Relaxed structures: InAlB2P4

In InAlB2P4, a fraction x of the P atoms was replaced by Sb. Every composition used one cell of 8 atoms with 4 of these sites, and the atoms and the lattice relaxed.

InAlB2P4 (Pmm2), relaxed in GAM (VASP):
{"group": "Pmm2", "cell": {"a": 3.527, "b": 7.062, "c": 5.36}, "sites": [["Al", "1a", 0, 0, 0.0015], ["B", "2h", 0.5, 0.2445, 0.4998], ["In", "1b", 0, 0.5, 0.0001], ["P", "1c", 0.5, 0, 0.7159], ["P", "1d", 0.5, 0.5, 0.68], ["P", "2g", 0, 0.236, 0.3015]]}

InAlB2SbP3 (Pmm2), relaxed in PBEsol (our DFT code):
{"group": "Pmm2", "cell": {"a": 3.511, "b": 7.375, "c": 5.609}, "sites": [["Al", "1a", 0, 0, 0.0583], ["B", "2h", 0.5, 0.2733, 0.4852], ["In", "1b", 0, 0.5, 0.9877], ["P", "1d", 0.5, 0.5, 0.6737], ["P", "2g", 0, 0.2546, 0.299], ["Sb", "1c", 0.5, 0, 0.7119]]}

InAlB2SbP3 (Pmm2), relaxed in r2SCAN+SOC (our DFT code):
{"group": "Pmm2", "cell": {"a": 3.614, "b": 7.372, "c": 5.576}, "sites": [["Al", "1a", 0, 0, 0.0518], ["B", "2h", 0.5, 0.2706, 0.4866], ["In", "1b", 0, 0.5, 0.9843], ["P", "1d", 0.5, 0.5, 0.6764], ["P", "2g", 0, 0.2533, 0.297], ["Sb", "1c", 0.5, 0, 0.7203]]}

InAlB2SbP3 (Pmm2), relaxed in HSE06 (our DFT code):
{"group": "Pmm2", "cell": {"a": 3.618, "b": 7.343, "c": 5.554}, "sites": [["Al", "1a", 0, 0, 0.0491], ["B", "2h", 0.5, 0.2693, 0.4874], ["In", "1b", 0, 0.5, 0.9839], ["P", "1d", 0.5, 0.5, 0.6768], ["P", "2g", 0, 0.2531, 0.2976], ["Sb", "1c", 0.5, 0, 0.7202]]}

InAlB2Sb2P2 (Pmm2), unstable to distortion according to a learned potential, relaxed in PBEsol (our DFT code):
{"group": "Pmm2", "cell": {"a": 3.271, "b": 8.204, "c": 5.854}, "sites": [["Al", "1a", 0, 0, 0.0617], ["B", "2h", 0.5, 0.2356, 0.4745], ["In", "1b", 0, 0.5, 0.0668], ["P", "2g", 0, 0.2316, 0.2912], ["Sb", "1c", 0.5, 0, 0.6915], ["Sb", "1d", 0.5, 0.5, 0.6486]]}

InAlB2Sb2P2 (Pmm2), unstable to distortion according to a learned potential, relaxed in GAM (VASP):
{"group": "Pmm2", "cell": {"a": 3.243, "b": 8.4, "c": 5.961}, "sites": [["Al", "1a", 0, 0, 0.0627], ["B", "2h", 0.5, 0.2252, 0.4717], ["In", "1b", 0, 0.5, 0.0842], ["P", "2g", 0, 0.2216, 0.2932], ["Sb", "1c", 0.5, 0, 0.6928], ["Sb", "1d", 0.5, 0.5, 0.6306]]}

InAlB2Sb2P2 (Pmm2), unstable to distortion according to a learned potential, relaxed in r2SCAN+SOC (our DFT code):
{"group": "Pmm2", "cell": {"a": 3.307, "b": 8.208, "c": 5.891}, "sites": [["Al", "1a", 0, 0, 0.0601], ["B", "2h", 0.5, 0.2351, 0.4728], ["In", "1b", 0, 0.5, 0.0655], ["P", "2g", 0, 0.2305, 0.2903], ["Sb", "1c", 0.5, 0, 0.6952], ["Sb", "1d", 0.5, 0.5, 0.6531]]}

InAlB2Sb2P2 (Pmm2), unstable to distortion according to a learned potential, relaxed in HSE06 (our DFT code):
{"group": "Pmm2", "cell": {"a": 3.261, "b": 8.347, "c": 5.794}, "sites": [["Al", "1a", 0, 0, 0.0646], ["B", "2h", 0.5, 0.2326, 0.4754], ["In", "1b", 0, 0.5, 0.071], ["P", "2g", 0, 0.2302, 0.2889], ["Sb", "1c", 0.5, 0, 0.6914], ["Sb", "1d", 0.5, 0.5, 0.6444]]}

InAlB2Sb3P (Pmm2), relaxed in PBEsol (our DFT code):
{"group": "Pmm2", "cell": {"a": 3.742, "b": 8.152, "c": 5.787}, "sites": [["Al", "1a", 0, 0, 0.958], ["B", "2h", 0.5, 0.2043, 0.5186], ["In", "1b", 0, 0.5, 0.0378], ["P", "1c", 0.5, 0, 0.7101], ["Sb", "1d", 0.5, 0.5, 0.6696], ["Sb", "2g", 0, 0.2187, 0.2936]]}

InAlB2Sb3P (Pmm2), relaxed in r2SCAN+SOC (our DFT code):
{"group": "Pmm2", "cell": {"a": 3.858, "b": 8.039, "c": 5.81}, "sites": [["Al", "1a", 0, 0, 0.9566], ["B", "2h", 0.5, 0.2093, 0.5146], ["In", "1b", 0, 0.5, 0.0281], ["P", "1c", 0.5, 0, 0.7134], ["Sb", "1d", 0.5, 0.5, 0.6872], ["Sb", "2g", 0, 0.2215, 0.2927]]}

InAlB2Sb3P (Pmm2), relaxed in HSE06 (our DFT code):
{"group": "Pmm2", "cell": {"a": 3.897, "b": 7.878, "c": 5.802}, "sites": [["Al", "1a", 0, 0, 0.9565], ["B", "2h", 0.5, 0.215, 0.5136], ["In", "1b", 0, 0.5, 0.021], ["P", "1c", 0.5, 0, 0.7138], ["Sb", "1d", 0.5, 0.5, 0.6925], ["Sb", "2g", 0, 0.2234, 0.2945]]}

InAlB2Sb4 (Pmm2), relaxed in HSE06 (our DFT code):
{"group": "Pmm2", "cell": {"a": 4.028, "b": 8.062, "c": 6.015}, "sites": [["Al", "1a", 0, 0, 0.0004], ["B", "2h", 0.5, 0.245, 0.4999], ["In", "1b", 0, 0.5, 0.0005], ["Sb", "1c", 0.5, 0, 0.7196], ["Sb", "1d", 0.5, 0.5, 0.6929], ["Sb", "2g", 0, 0.2398, 0.2934]]}
